Computed properties of CdSnAsSb (R3m)

The starting structure is a calculated one from the Alexandria database (agm005191123).

We optimised the atoms and lattice with plane-wave r2SCAN in our DFT code, keeping the symmetry. For comparison we relaxed it with PBEsol (our DFT code) and the machine-learned potential PET-OMat-S.

Computing times, on virtual CPUs of a shared AMD EPYC server
Method | k-points | One run
r2SCAN (our DFT code) | 9×9×9 | 91 s on 1 CPU
r2SCAN (VASP) | 9×9×9 | not given
PBEsol (our DFT code) | 9×9×9 | 44 s on 1 CPU
MS-PBEl (VASP) | 9×9×9 | not given
r2SCAN+SOC (our DFT code) | 9×9×9 | 2.6 min on 2 CPUs
HSE06 (VASP) | 8×8×8 | not given
PET-OMat-S | n/a | under 1 s on 1 CPU
One run is the wall time to compute the 4-atom cell from scratch, at fixed geometry with those k-points, plus any analysis of its bands, orbitals and charges, which differs between methods. HSE06 (VASP) takes its exact exchange from every second k-point along each axis.

The density of states is a broadened average over interpolated bands, and can be 20% or more from the value at the Fermi level itself.

The crystal is trigonal (R3m). Its primitive cell in extended XYZ format, in Å:
4
Lattice="-4.4764 0 0 -2.2382 -3.8766 0 2.2382 1.2922 7.2979" pbc="T T T"
As -2.238 -1.292 6.829
Cd -4.476 -2.584 7.295
Sn -2.238 -1.292 4.256
Sb 0 0 2.991

At 0 K, PBEsol finds no imaginary vibration at the zone centre.

Property | r2SCAN | PBEsol | PET-OMat-S
Formation energy (eV/atom) | −0.125 | −0.024 | −0.059
Volume per atom (Å³) | 31.66 | 30.93 | 32.96
Bulk modulus (GPa) | n/a | 45 | 37
Density of states at E_F (states/eV per atom) | 0.04 | 0.08 | n/a
Shear modulus (GPa) | n/a | 17 | 15
Debye temperature from elasticity (K) | n/a | 182 | 171
Highest phonon at Γ (cm⁻¹) | n/a | 220 | 208

It has no band gap in r2SCAN. It has none in HSE06 either.